Trigonal Tl2Ga2AlAs5 from first principles

This crystal was modelled from In2Ga2AlP5 (R3m; itself made from GaP by substitution) by replacing P by Sb, then replacing In by Tl, then replacing Sb by As.

r2SCAN: meta-GGA DFT (our DFT code), gave the structure
PBEsol: plane-wave DFT (our DFT code), relaxed for itself
PET-OMAD-S: machine-learned potential, relaxed for itself

Computing times, on virtual CPUs of a shared AMD EPYC server
Method | k-points | One run
r2SCAN (our DFT code) | 9×9×9 | 4.2 min on 1 CPU
PBEsol (our DFT code) | 9×9×9 | 2.3 min on 1 CPU
mTASK (VASP) | 9×9×9 | not given
r2SCAN+SOC (our DFT code) | 9×9×9 | 2.2 min on 4 CPUs
HSE06 (our DFT code) | 9×9×9 | 1.7 min on 16 CPUs
HSEsol (our DFT code) | 9×9×9 | 1.7 min on 16 CPUs
PET-OMAD-S | n/a | under 1 s on 1 CPU
One run is the wall time to compute the 10-atom cell from scratch, at fixed geometry with those k-points, plus any analysis of its bands, orbitals and charges, which differs between methods.

The density of states is a broadened average over interpolated bands, and can be 20% or more from the value at the Fermi level itself.

data_Tl2Ga2AlAs5
_symmetry_space_group_name_H-M 'R3m'
_symmetry_Int_Tables_number 160
_cell_length_a 4.168
_cell_length_b 4.168
_cell_length_c 51.352
_cell_angle_alpha 90
_cell_angle_beta 90
_cell_angle_gamma 120
loop_
_atom_site_label
_atom_site_fract_x
_atom_site_fract_y
_atom_site_fract_z
Al1 0 0 0.3982
As1 0 0 0.9545
As2 0 0 0.548
As3 0 0 0.1524
As4 0 0 0.7458
As5 0 0 0.3502
Ga1 0 0 0.002
Ga2 0 0 0.2
Tl1 0 0 0.6004
Tl2 0 0 0.7983

Property | Method and value
Formation energy (eV/atom) | r2SCAN gives −0.238, PBEsol gives −0.108, PET-OMAD-S gives −0.106
Volume per atom (Å³) | r2SCAN gives 25.76, PBEsol gives 25.57, PET-OMAD-S gives 25.67
Bulk modulus (GPa) | PBEsol gives 58, PET-OMAD-S gives 55
Density of states at E_F (states/eV per atom) | r2SCAN gives 0.03, PBEsol gives 0.03
Shear modulus (GPa) | PBEsol gives 30, PET-OMAD-S gives 26

It has no band gap in r2SCAN. It has none in HSE06 or HSEsol either.

At 0 K, r2SCAN finds no imaginary vibration at the zone centre, though PET-OMAD-S finds a vibration that is very soft or unstable.